Relaxed structures: MgO2

In MgO2, a fraction x of the O atoms was replaced by Te. Every composition used one cell of 12 atoms with 8 of these sites, and the atoms and the lattice relaxed.

MgO2 (Pa-3), relaxed in rMS-RPBEl (VASP):
{"group": "Pa-3", "cell": {"a": 4.911}, "sites": [["Mg", "4a", 0, 0, 0], ["O", "8c", 0.0895, 0.5895, 0.9105]]}

Mg4TeO7 (R3), unstable to distortion according to a learned potential, relaxed in PBEsol (VASP):
{"group": "R3", "cell": {"a": 7.525, "c": 8.912}, "sites": [["Mg", "3a", 0, 0, 0.0015], ["Mg", "9b", 0.1918, 0.3925, 0.3477], ["O", "3a", 0, 0, 0.603], ["O", "9b", 0.0457, 0.2578, 0.8674], ["O", "9b", 0.1202, 0.7464, 0.7917], ["Te", "3a", 0, 0, 0.3752]]}

Mg4TeO7 (R3), unstable to distortion according to a learned potential, relaxed in LDA (ABINIT):
{"group": "R3", "cell": {"a": 7.439, "c": 8.797}, "sites": [["Mg", "3a", 0, 0, 0.0016], ["Mg", "9b", 0.1915, 0.3923, 0.3474], ["O", "3a", 0, 0, 0.6037], ["O", "9b", 0.0459, 0.258, 0.8677], ["O", "9b", 0.1208, 0.7474, 0.7918], ["Te", "3a", 0, 0, 0.374]]}

Mg4TeO7 (R3), unstable to distortion according to a learned potential, relaxed in rMS-RPBEl (VASP):
{"group": "R3", "cell": {"a": 7.643, "c": 9.137}, "sites": [["Mg", "3a", 0, 0, 0.0004], ["Mg", "9b", 0.1967, 0.3942, 0.3514], ["O", "3a", 0, 0, 0.6023], ["O", "9b", 0.0447, 0.2548, 0.8647], ["O", "9b", 0.1196, 0.7458, 0.7899], ["Te", "3a", 0, 0, 0.3793]]}

Mg4Te5O3 (R3), unstable to distortion according to a learned potential, relaxed in PBEsol (VASP):
{"group": "R3", "cell": {"a": 8.752, "c": 10.728}, "sites": [["Mg", "3a", 0, 0, 0.9274], ["Mg", "9b", 0.0423, 0.6926, 0.3571], ["O", "9b", 0.0525, 0.7964, 0.8717], ["Te", "3a", 0, 0, 0.3619], ["Te", "3a", 0, 0, 0.6215], ["Te", "9b", 0.0652, 0.3826, 0.8009]]}

Mg4Te5O3 (R3), unstable to distortion according to a learned potential, relaxed in LDA (ABINIT):
{"group": "R3", "cell": {"a": 8.671, "c": 10.639}, "sites": [["Mg", "3a", 0, 0, 0.9257], ["Mg", "9b", 0.0406, 0.6902, 0.3574], ["O", "9b", 0.0514, 0.796, 0.8718], ["Te", "3a", 0, 0, 0.3618], ["Te", "3a", 0, 0, 0.6226], ["Te", "9b", 0.0643, 0.3835, 0.8008]]}

Mg4Te5O3 (R3), unstable to distortion according to a learned potential, relaxed in rMS-RPBEl (VASP):
{"group": "R3", "cell": {"a": 8.866, "c": 10.956}, "sites": [["Mg", "3a", 0, 0, 0.9292], ["Mg", "9b", 0.0467, 0.6976, 0.3554], ["O", "9b", 0.051, 0.7947, 0.8715], ["Te", "3a", 0, 0, 0.367], ["Te", "3a", 0, 0, 0.6202], ["Te", "9b", 0.0732, 0.3839, 0.8009]]}

Mg4Te7O (R3), relaxed in PBEsol (VASP):
{"group": "R3", "cell": {"a": 9.631, "c": 11.7}, "sites": [["Mg", "3a", 0, 0, 0.0123], ["Mg", "9b", 0.2095, 0.7807, 0.3173], ["O", "3a", 0, 0, 0.6025], ["Te", "3a", 0, 0, 0.4175], ["Te", "9b", 0.0032, 0.2466, 0.8694], ["Te", "9b", 0.0751, 0.6752, 0.8025]]}

Mg4Te7O (R3), relaxed in LDA (ABINIT):
{"group": "R3", "cell": {"a": 9.538, "c": 11.586}, "sites": [["Mg", "3a", 0, 0, 0.0129], ["Mg", "9b", 0.2101, 0.7806, 0.3174], ["O", "3a", 0, 0, 0.6022], ["Te", "3a", 0, 0, 0.4153], ["Te", "9b", 0.0022, 0.2459, 0.8696], ["Te", "9b", 0.0745, 0.6741, 0.8029]]}

Mg4Te7O (R3), relaxed in rMS-RPBEl (VASP):
{"group": "R3", "cell": {"a": 9.818, "c": 11.884}, "sites": [["Mg", "3a", 0, 0, 0.01], ["Mg", "9b", 0.2083, 0.7811, 0.3166], ["O", "3a", 0, 0, 0.6066], ["Te", "3a", 0, 0, 0.4245], ["Te", "9b", 0.0058, 0.2478, 0.8679], ["Te", "9b", 0.0783, 0.6793, 0.8018]]}

MgTe2 (Pa-3), relaxed in r2SCAN (VASP):
{"group": "Pa-3", "cell": {"a": 7.079}, "sites": [["Mg", "4a", 0, 0, 0], ["Te", "8c", 0.1128, 0.6128, 0.8872]]}

MgTe2 (Pa-3), relaxed in LDA (ABINIT):
{"group": "Pa-3", "cell": {"a": 6.934}, "sites": [["Mg", "4a", 0, 0, 0], ["Te", "8c", 0.1148, 0.6148, 0.8852]]}

MgTe2 (Pa-3), relaxed in rMS-RPBEl (VASP):
{"group": "Pa-3", "cell": {"a": 7.122}, "sites": [["Mg", "4a", 0, 0, 0], ["Te", "8c", 0.1123, 0.6123, 0.8877]]}
